Relaxed structures: Zr4CN3

In Zr4CN3, every Zr atom was replaced by Sc, In or Hf. Each began in the structure of Zr4CN3, and the atoms and the lattice relaxed within its symmetry.

Zr4CN3 (Pm-3m), relaxed in PBE (GPAW):
{"group": "Pm-3m", "cell": {"a": 4.614}, "sites": [["C", "1a", 0, 0, 0], ["N", "3c", 0, 0.5, 0.5], ["Zr", "1b", 0.5, 0.5, 0.5], ["Zr", "3d", 0, 0, 0.5]]}

Zr4CN3 (Pm-3m), relaxed in TPSS (VASP):
{"group": "Pm-3m", "cell": {"a": 4.62}, "sites": [["C", "1a", 0, 0, 0], ["N", "3c", 0, 0.5, 0.5], ["Zr", "1b", 0.5, 0.5, 0.5], ["Zr", "3d", 0, 0, 0.5]]}

Sc4CN3 (Pm-3m), relaxed in TPSS (VASP):
{"group": "Pm-3m", "cell": {"a": 4.554}, "sites": [["C", "1a", 0, 0, 0], ["N", "3c", 0, 0.5, 0.5], ["Sc", "1b", 0.5, 0.5, 0.5], ["Sc", "3d", 0, 0, 0.5]]}

Sc4CN3 (Pm-3m), relaxed in LDA (CP2K):
{"group": "Pm-3m", "cell": {"a": 4.471}, "sites": [["C", "1a", 0, 0, 0], ["N", "3c", 0, 0.5, 0.5], ["Sc", "1b", 0.5, 0.5, 0.5], ["Sc", "3d", 0, 0, 0.5]]}

In4CN3 (Pm-3m), relaxed in TPSS (VASP):
{"group": "Pm-3m", "cell": {"a": 4.718}, "sites": [["C", "1a", 0, 0, 0], ["In", "1b", 0.5, 0.5, 0.5], ["In", "3d", 0, 0, 0.5], ["N", "3c", 0, 0.5, 0.5]]}

Hf4CN3 (Pm-3m), relaxed in TPSS (VASP):
{"group": "Pm-3m", "cell": {"a": 4.554}, "sites": [["C", "1a", 0, 0, 0], ["Hf", "1b", 0.5, 0.5, 0.5], ["Hf", "3d", 0, 0, 0.5], ["N", "3c", 0, 0.5, 0.5]]}

In4CN3 (Pm-3m), held on the lattice of Zr4CN3, relaxed in PBEsol (VASP):
{"group": "Pm-3m", "cell": {"a": 4.584}, "sites": [["C", "1a", 0, 0, 0], ["In", "1b", 0.5, 0.5, 0.5], ["In", "3d", 0, 0, 0.5], ["N", "3c", 0, 0.5, 0.5]]}

In4CN3 (Pm-3m), held on the lattice of Zr4CN3, relaxed in TPSS (VASP):
{"group": "Pm-3m", "cell": {"a": 4.62}, "sites": [["C", "1a", 0, 0, 0], ["In", "1b", 0.5, 0.5, 0.5], ["In", "3d", 0, 0, 0.5], ["N", "3c", 0, 0.5, 0.5]]}
